BaCuAs2 (R-3m)

BaCuAs2 was built from BaRhAs2 (R-3m) by replacing Rh by Cu.

Method
The DFT code relaxed the cell in r2SCAN, with the DFT code's soft PAW datasets, plane waves to 500 eV, Gaussian smearing of 0.1 eV. A copy was also relaxed with the hybrid HSE06.

Computing times, on virtual CPUs of a shared AMD EPYC server
Method | k-points | One run
r2SCAN | 10×10×10 | 57 s on 1 CPU
r2SCAN+SOC | 10×10×10 | 1.9 min on 1 CPU
HSE06 | 8×8×8 | 43 s on 6 CPUs
One run is the wall time to compute the 4-atom cell from scratch, at fixed geometry with those k-points, plus any analysis of its bands, orbitals and charges, which differs between methods.

A machine-learned potential finds that this structure, once disturbed, distorts and gains at least 249 meV per atom. The plasma energy is the unscreened one, from the bands' slopes on the Fermi surface, which was sampled on a fine grid of its own, and not on the k-mesh. It is not the plasmon's energy, which is shifted by transitions between bands. Among metals that have been measured, Drude fits to optical data mostly come within 10% of such values for simple and noble metals. They are up to about 40% lower for transition metals and their compounds, and lower still for strongly correlated ones. The mean over directions is a root mean square, and can be far from the value in any one direction: here the values in the basal plane and along c differ by a factor of up to 1.7. The product ρλ of resistivity and mean free path follows from the Fermi surface alone, which was sampled on a fine grid of its own, and not on the k-mesh. It assumes one mean free path λ for all electrons, and gives neither ρ nor λ by itself. The smaller it is, the less resistivity a thin film's or wire's surfaces add. As a guide to real films it is rough: among metals that have been measured, fits to resistivity against thickness match it for some, and are larger for most, at times tenfold. The mean over directions is a harmonic one, and can be far from the value in any one direction: here the values in the basal plane and along c differ by a factor of up to 2.1. HSE06 tends to make a metal's bands too wide and its moments too large, so a GGA is often nearer to measurement.

Structure
The crystal is trigonal (R-3m). Its primitive cell in POSCAR format:
BaCuAs2
1.0
-4.3776 0 0
2.1888 -3.7911 0
2.1888 1.2637 5.7288
As Cu Ba
2 1 1
Direct
0.4083 0.2041 0.6124
0.5917 0.7959 0.3876
0 0.5 0.5
0 0 0

Properties
Property | Method and value
Formation energy (eV/atom) | r2SCAN gives −0.436, HSE06 gives −0.417
Volume per atom (Å³) | r2SCAN gives 23.77, HSE06 gives 24.09
Drude plasma energy (mean over directions), in eV | r2SCAN gives 4.94
Resistivity times mean free path, ρλ (mean over directions), in 10⁻¹⁶ Ω m² | r2SCAN gives 13.3

It has no band gap in r2SCAN. It has none in HSE06 either. The machine-learned potential SevenNet-0 has no result, as it relaxes the crystal to another structure.

Stability
At 0 K, PBEsol in a DFT program finds it unstable against strain.